Relaxed structures: Mo2GaC

The amount of Sn in strained Mo2GaC was varied, by putting it in place of one Ga atom in cells of 32 and 16 atoms. In each cell the atoms and the lattice normal to the strained plane relaxed.

Mo2GaC (P63/mmc), under +1.2% of biaxial strain in the (0001) plane (on the ordered crystal's own axes), relaxed in PBEsol (VASP):
{"group": "P6_3/mmc", "cell": {"a": 3.068, "c": 12.911}, "sites": [["C", "2a", 0, 0, 0], ["Ga", "2d", "1/3", "2/3", 0.75], ["Mo", "4f", "1/3", "2/3", 0.0883]]}

Mo2GaC (P63/mmc), under +1.2% of biaxial strain in the (0001) plane (on the ordered crystal's own axes), relaxed in LAK (VASP):
{"group": "P6_3/mmc", "cell": {"a": 3.068, "c": 13.338}, "sites": [["C", "2a", 0, 0, 0], ["Ga", "2d", "1/3", "2/3", 0.75], ["Mo", "4f", "1/3", "2/3", 0.0886]]}

Mo2GaC (P63/mmc), under +1.2% of biaxial strain in the (0001) plane (on the ordered crystal's own axes), relaxed in r2SCAN (GPAW):
{"group": "P6_3/mmc", "cell": {"a": 3.068, "c": 13.022}, "sites": [["C", "2a", 0, 0, 0], ["Ga", "2d", "1/3", "2/3", 0.75], ["Mo", "4f", "1/3", "2/3", 0.0888]]}

Mo2GaC (P63/mmc), under +1.2% of biaxial strain in the (0001) plane (on the ordered crystal's own axes), relaxed in LDA (SIESTA):
{"group": "P6_3/mmc", "cell": {"a": 3.068, "c": 12.767}, "sites": [["C", "2a", 0, 0, 0], ["Ga", "2d", "1/3", "2/3", 0.75], ["Mo", "4f", "1/3", "2/3", 0.0887]]}

Sn substituting for Ga in Mo2GaC (P63/mmc), under +1.2% of biaxial strain in the (0001) plane (on the ordered crystal's own axes), 12.5% Sn, relaxed in PBEsol (VASP):
{"group": "P-6m2", "cell": {"a": 6.135, "c": 13.051}, "sites": [["C", "2i", "2/3", "1/3", 0.2552], ["C", "6n", 0.1673, 0.3347, 0.2517], ["Ga", "1d", "1/3", "2/3", 0.5], ["Ga", "3j", 0.5025, 0.005, 0], ["Ga", "3k", 0.3312, 0.1656, 0.5], ["Mo", "2g", 0, 0, 0.339], ["Mo", "2h", "1/3", "2/3", 0.1624], ["Mo", "6n", 0.003, 0.5015, 0.3404], ["Mo", "6n", 0.3379, 0.169, 0.1664], ["Sn", "1a", 0, 0, 0]]}

Sn substituting for Ga in Mo2GaC (P63/mmc), under +1.2% of biaxial strain in the (0001) plane (on the ordered crystal's own axes), 12.5% Sn, relaxed in LDA (SIESTA):
{"group": "P-6m2", "cell": {"a": 6.135, "c": 12.916}, "sites": [["C", "2i", "2/3", "1/3", 0.2562], ["C", "6n", 0.1675, 0.3349, 0.2517], ["Ga", "1d", "1/3", "2/3", 0.5], ["Ga", "3j", 0.5028, 0.0056, 0], ["Ga", "3k", 0.3306, 0.1653, 0.5], ["Mo", "2g", 0, 0, 0.3392], ["Mo", "2h", "1/3", "2/3", 0.1619], ["Mo", "6n", 0.0036, 0.5018, 0.3411], ["Mo", "6n", 0.3388, 0.1694, 0.1665], ["Sn", "1a", 0, 0, 0]]}

Sn substituting for Ga in Mo2GaC (P63/mmc), under +1.2% of biaxial strain in the (0001) plane (on the ordered crystal's own axes), 25% Sn, relaxed in PBEsol (VASP):
16
Lattice="-1.5338 2.6566 0 -1.5338 -2.6566 0 0 0 26.2336" pbc="T T T"
Mo -1.534 -0.886 0.968
Sn -1.534 0.886 3.279
Mo -1.534 -0.886 5.591
C 0 0 6.712
Mo -1.534 0.886 7.859
Ga -1.534 -0.886 9.938
Mo -1.534 0.886 12.025
C 0 0 13.165
Mo -1.534 -0.886 14.306
Ga -1.534 0.886 16.396
Mo -1.534 -0.886 18.486
C 0 0 19.627
Mo -1.534 0.886 20.767
Ga -1.534 -0.886 22.854
Mo -1.534 0.886 24.933
C 0 0 26.08

Sn substituting for Ga in Mo2GaC (P63/mmc), under +1.2% of biaxial strain in the (0001) plane (on the ordered crystal's own axes), 25% Sn, relaxed in r2SCAN (GPAW):
16
Lattice="-1.5338 2.6566 0 -1.5338 -2.6566 0 0 0 26.4517" pbc="T T T"
Mo -1.534 -0.886 0.975
Sn -1.534 0.886 3.306
Mo -1.534 -0.886 5.638
C 0 0 6.77
Mo -1.534 0.886 7.931
Ga -1.534 -0.886 10.024
Mo -1.534 0.886 12.122
C 0 0 13.277
Mo -1.534 -0.886 14.433
Ga -1.534 0.886 16.532
Mo -1.534 -0.886 18.632
C 0 0 19.788
Mo -1.534 0.886 20.943
Ga -1.534 -0.886 23.041
Mo -1.534 0.886 25.134
C 0 0 26.295

Sn substituting for Ga in Mo2GaC (P63/mmc), under +1.2% of biaxial strain in the (0001) plane (on the ordered crystal's own axes), 25% Sn, relaxed in LDA (SIESTA):
16
Lattice="-1.5338 2.6566 0 -1.5338 -2.6566 0 0 0 25.9867" pbc="T T T"
Mo -1.534 -0.886 0.947
Sn -1.534 0.886 3.248
Mo -1.534 -0.886 5.55
C 0 0 6.662
Mo -1.534 0.886 7.803
Ga -1.534 -0.886 9.855
Mo -1.534 0.886 11.914
C 0 0 13.047
Mo -1.534 -0.886 14.18
Ga -1.534 0.886 16.242
Mo -1.534 -0.886 18.303
C 0 0 19.437
Mo -1.534 0.886 20.569
Ga -1.534 -0.886 22.628
Mo -1.534 0.886 24.681
C 0 0 25.821
